Computed properties of BaCa2MgO (P4/mmm)

BaCa2MgO was derived from Ba3MgO (Pm-3m) by replacing 66.7% of the Ba by Sr in an ordered pattern, then replacing Sr by Ca.

How was it computed?
We optimised the atoms and lattice with plane-wave PBEsol in our DFT code, keeping the symmetry. For comparison we relaxed it with the hybrid HSE06 (our DFT code), the machine-learned potential MACE-MPA-0 and r2SCAN (VASP).

Computing times, on virtual CPUs of a shared AMD EPYC server
Method | k-points | One run
PBEsol (our DFT code) | 7×7×6 | 20 s on 1 CPU
r2SCAN (VASP) | 7×7×6 | not given
OFR2 (VASP) | 7×7×6 | not given
HSE06 (our DFT code) | 6×6×5 | 41 s on 2 CPUs
RPA@r2SCAN (VASP) | n/a | not given
MACE-MPA-0 | n/a | under 1 s on 1 CPU
One run is the wall time to compute the 5-atom cell from scratch, at fixed geometry with those k-points, plus any analysis of its bands, orbitals and charges, which differs between methods. The RPA's time for a cell covers about twenty starts of its program, on the primitive cell and several k-meshes, which count as one run.

HSE06 tends to make a metal's bands too wide and its moments too large, so a GGA is often nearer to measurement. The density of states is a broadened average over interpolated bands, and can be 20% or more from the value at the Fermi level itself.

What does the calculation predict?
Formation energy (eV/atom): PBEsol gives −1.114, HSE06 gives −1.057, MACE-MPA-0 gives −1.089, r2SCAN gives −1.170
Volume per atom (Å³): PBEsol gives 26.74, HSE06 gives 27.97, MACE-MPA-0 gives 28.49, r2SCAN gives 27.78
Bulk modulus (GPa): PBEsol gives 37, HSE06 gives 34, MACE-MPA-0 gives 32, r2SCAN gives 36
Density of states at E_F (states/eV per atom): PBEsol gives 0.52, HSE06 gives 0.42, r2SCAN gives 0.49
Shear modulus (GPa): PBEsol gives 22, HSE06 gives 22, MACE-MPA-0 gives 16, r2SCAN gives 23
Debye temperature from elasticity (K): PBEsol gives 292, HSE06 gives 291, MACE-MPA-0 gives 252, r2SCAN gives 297

It has no band gap in PBEsol. It has none in HSE06 either.

What is known of its stability?
At 0 K, PBEsol finds no imaginary vibration at the zone centre. The RPA's numerical error is about 5 meV per atom in a crystal with a clear gap and 15 in one without, or at times three times that, so it doesn't resolve smaller differences. In RPA@r2SCAN (VASP), at the PBEsol geometry and so with some strain energy, this crystal's formation energy from the elements is −1.140 eV/atom.

Where are the atoms?
The crystal is tetragonal (P4/mmm). Its primitive cell in extended XYZ format, in Å:
5
Lattice="-4.8535 0 0 0 -4.8535 0 0 0 5.6748" pbc="T T T"
O -2.427 -2.427 2.837
Mg 0 0 0
Ca 0 -2.427 2.837
Ca -2.427 0 2.837
Ba -2.427 -2.427 0